Relaxed structures: GaN

One point defect at a time was put into GaN: Ga vacancy; Ga interstitial; H interstitial. The perfect cell has 36 atoms. Its lattice was held, and the atoms relaxed.

A neutral Ga interstitial in GaN (P63mc), 36-atom cell, spin-polarized, relaxed in PBEsol (Quantum ESPRESSO):
37
Lattice="4.773 -2.7557 5.1844 0 5.5114 5.1844 -4.773 -2.7557 5.1844" pbc="T T T"
N -1.49 -0.904 1.725
N 1.594 -0.971 2.034
N -0.11 1.862 2.159
N -0.005 -1.804 4.497
N 3.194 -1.804 4.497
N 1.594 0.943 4.505
N 0.065 3.719 4.506
N -1.52 0.877 4.594
Ga 1.594 -0.886 5.111
Ga 0.046 1.882 5.155
N -3.179 -1.762 5.414
Ga -1.366 -0.891 5.473
N -0.094 -3.659 6.91
N -3.179 1.682 6.981
N 1.594 -0.897 7.067
N 0.004 1.858 7.124
N 3.185 1.858 7.124
N -1.474 -0.894 7.343
Ga -3.179 -1.827 7.681
Ga 1.594 0.921 7.714
Ga -0.02 3.692 7.736
Ga 0.076 -1.901 7.786
Ga 3.112 -1.901 7.786
Ga -1.581 0.956 7.777
Ga 1.594 -3.543 9.012
N 1.594 0.888 9.689
N -1.65 0.963 9.691
N -0.064 -1.879 9.778
Ga -0.044 1.862 10.205
Ga 3.233 1.862 10.205
Ga 1.594 -0.999 10.251
Ga -1.631 -0.873 10.34
Ga -3.179 1.851 10.457
Ga -0.218 -3.647 10.657
Ga 1.594 0.804 12.343
Ga -1.564 0.936 12.92
Ga -0.003 -1.799 12.961
